Computed properties of RbTlI2O6 (Pm)

RbTlI2O6 was built from CsIO3 (Pmn21) by replacing Cs by Rb, then replacing 50% of the Rb by K in an ordered pattern, then replacing K by Tl.

We optimised the atoms and lattice with plane-wave HSE06 in our DFT code, keeping the symmetry. For comparison we relaxed it with r2SCAN (our DFT code) and the machine-learned potential SevenNet-l3i5.

Computing times, on virtual CPUs of a shared AMD EPYC server
Method | k-points | One run
HSE06 (our DFT code) | 4×6×4 | 2 min on 2 CPUs
r2SCAN (our DFT code) | 4×6×4 | 55 s on 1 CPU
r2SCAN+rVV10 (our DFT code) | 4×6×4 | 60 s on 2 CPUs
MS0 (VASP) | 4×6×4 | not given
HSE12s (our DFT code) | 3×4×3 | 80 s on 1 CPU
SevenNet-l3i5 | n/a | under 1 s on 1 CPU
One run is the wall time to compute the 10-atom cell from scratch, at fixed geometry with those k-points, plus any analysis of its bands, orbitals and charges, which differs between methods. Semilocal runs correct the energies, forces and stresses of HSE12s (our DFT code) for a coarse k-mesh, and a single run's time leaves them out.

Spin-orbit coupling is left out of the properties listed below, though the crystal holds I and Tl. The formation energy's elemental references include the I2 molecule.

data_RbTlI2O6
_symmetry_space_group_name_H-M 'Pm'
_symmetry_Int_Tables_number 6
_cell_length_a 4.572
_cell_length_b 6.415
_cell_length_c 6.582
_cell_angle_alpha 90
_cell_angle_beta 90.15
_cell_angle_gamma 90
loop_
_atom_site_label
_atom_site_fract_x
_atom_site_fract_y
_atom_site_fract_z
O1 0.0893 0 0.4618
O2 0.9136 0.5 0.9811
O3 0.4991 0.2174 0.6867
O4 0.487 0.285 0.1893
I1 0.478 0 0.5144
I2 0.5226 0.5 0.0143
Tl1 0.0219 0 0.0319
Rb1 0.0025 0.5 0.5115

Band gap (eV): HSE06 gives 4.05, r2SCAN gives 3.02
Formation energy (eV/atom): HSE06 gives −0.665, r2SCAN gives −0.829, SevenNet-l3i5 gives −0.793
Volume per atom (Å³): HSE06 gives 19.30, r2SCAN gives 18.62, SevenNet-l3i5 gives 19.75
Harmonic-mean electron mass (m_e): r2SCAN gives 0.513

In HSE06 the gap is direct. Local-orbital PBEsol in the program SIESTA disagrees on the band gap, giving 1.36 eV. BLYP in the program VASP disagrees on the volume per atom, giving 21.68 Å³.

At 0 K, HSE06 finds a vibration that is very soft or unstable, though PBEsol in the program VASP finds no imaginary vibration at the zone centre.